Crystal record: MgMnNi2Cu2 (Cmc21)

The starting structure is that of MnCu4In (Cmc21), with the Cu on one of its sites replaced by Ni, and In replaced by Mg.

VASP relaxed the atoms and the lattice in PBE, with PBE PAW potentials (Mg, Mn_pv, Ni_pv, Cu), a 520 eV cutoff, Gaussian smearing of 0.1 eV and 6×6×4 k-points along the computed cell's own vectors. The spins are collinear and spin–orbit coupling is left out, so no moment has an orbital part. An atom's moment is the part within a sphere round it, so the atoms' moments needn't add up to the cell's. In a test, such moments on V to Ni lay typically 0.2 to 0.4 μB from measured ordered moments. In a test, a search of spin orders like the one below ended with antiparallel spins for three in four known antiferromagnets, and with parallel ones for seven in eight ferromagnets.

Computing times, on virtual CPUs of a shared server
Method | k-points | Work | Runs | Total CPU time
PBE (VASP) | 6×6×4 | 1 cell of 12 atoms, relaxed | 6 | 8.3 h
A total includes any relaxation, mostly from another method's geometry, and further runs for band edges, spin states, other properties or references, whose cells and meshes can differ.

The PBE formation energy is against the pure elements, each relaxed by the same method, and has no fitted corrections. In a test on known compounds, such values lay typically 0.05 eV per atom from measured enthalpies, and over 0.18 in one case of ten. It doesn't show whether the crystal is stable against other compounds.

The crystal is orthorhombic, Cmc21 (No. 36), with a = 4.876 Å, b = 8.329 Å, c = 7.771 Å. These and the sites are of the conventional cell, and the computed one has 12 atoms.

Element | Site | Position | Spin moment in PBE (μB)
Mg | 4a | 0, 0.3346, 0.0639 | −0.02
Mn | 4a | 0, 0.3366, 0.4334 | 3.79
Ni | 8b | 0.2554, 0.0840, 0.2505 | 0.30
Cu | 4a | 0, 0.1711, 0.7482 | 0.04
Cu | 4a | 0, 0.0020, 0.9996 | 0.02

Property | Method and value
Net spin moment of the 12-atom cell | PBE gives 8.96 μB
Formation energy | PBE gives −0.052 eV/atom
Volume | PBE gives 13.15 Å³ per atom

In PBE the state given has parallel spins, and no gap or one of under 0.1 eV. Its spins started with sizes of 4 μB on Mn and 1.5 μB on Ni. The crystal was first relaxed from a start with parallel spins, and two other patterns of signs were then tried at that geometry. The first state is the one given. The nearest other had antiparallel spins that cancel, and lay 20 meV per atom of Mn above it. An order that wasn't tried may lie lower. The relaxation kept the symmetry of the atoms and their starting spins. Any distortions of under 0.02 Å were then averaged out.